Computed properties of GeNb2C2Sn (I-4m2)

GeNb2C2Sn was derived from GeSi2C2Sn (I-4m2; itself made from SiC by substitution) by replacing Si by Nb.

Method
Our DFT code relaxed the cell in PBEsol, with our DFT code's soft PAW datasets, plane waves to 420 eV, Gaussian smearing of 0.1 eV. That geometry also served for r2SCAN (VASP). A copy was also relaxed with the hybrid HSE06 (our DFT code) and the machine-learned potential PET-MAD-S 1.6.

Computing times, on virtual CPUs of a shared AMD EPYC server
Method | k-points | One run
PBEsol (our DFT code) | 12×12×12 | 63 s on 1 CPU
r2SCAN (VASP) | 12×12×12 | not given
HSE06 (our DFT code) | 10×10×10 | 49 s on 12 CPUs
PET-MAD-S 1.6 | n/a | under 1 s on 1 CPU
PBEsol+DMFT (w2dynamics) | 10×10×10 | not given
One run is the wall time to compute the 6-atom cell from scratch, at fixed geometry with those k-points, plus any analysis of its bands, orbitals and charges, which differs between methods. DMFT's k-points and times are for primitive cells, which can have fewer atoms, and one run covers its bands and all the iterations of its loop.

The cell's proportions changed by 32% as it relaxed. A machine-learned potential finds that this structure, once disturbed, distorts and gains at least 141 meV per atom. The formation energy's elemental references include diamond-cubic C. HSE06 tends to make a metal's bands too wide and its moments too large, so a GGA is often nearer to measurement. The density of states is a broadened average over interpolated bands, and can be 20% or more from the value at the Fermi level itself.

Structure
The crystal is tetragonal, I-4m2 (No. 119), with a = 3.294 Å, c = 19.078 Å. Its sites are C 4e (0, 0, 0.1764); Nb 4f (0, 1/2, 0.1142); Ge 2b (0, 0, 1/2); Sn 2d (1/2, 0, 1/4).

Stability
At 0 K, PET-MAD-S 1.6 finds it unstable, with imaginary vibration at the zone centre (down to 33i cm⁻¹). In PBEsol it is unstable against its elements.

Properties
Property | Method and value
Formation energy (eV/atom) | PBEsol gives 0.671, HSE06 gives 0.685, PET-MAD-S 1.6 gives 0.514
Volume per atom (Å³) | PBEsol gives 17.25, HSE06 gives 17.38, PET-MAD-S 1.6 gives 17.87
Density of states at E_F (states/eV per atom) | PBEsol gives 0.86, HSE06 gives 0.69, r2SCAN gives 0.78

It has no band gap in PBEsol, and the states at the Fermi level are mainly Nb d. It has none in HSE06 either. Dynamical mean-field theory (PBEsol+DMFT in w2dynamics; U = 3 eV and J = 0.48 eV on Nb d) describes the paramagnet at 600 K. Such results depend on U and J. The paramagnet is a Fermi liquid. It has a mass enhancement of 1.1 and no large unscreened d moment.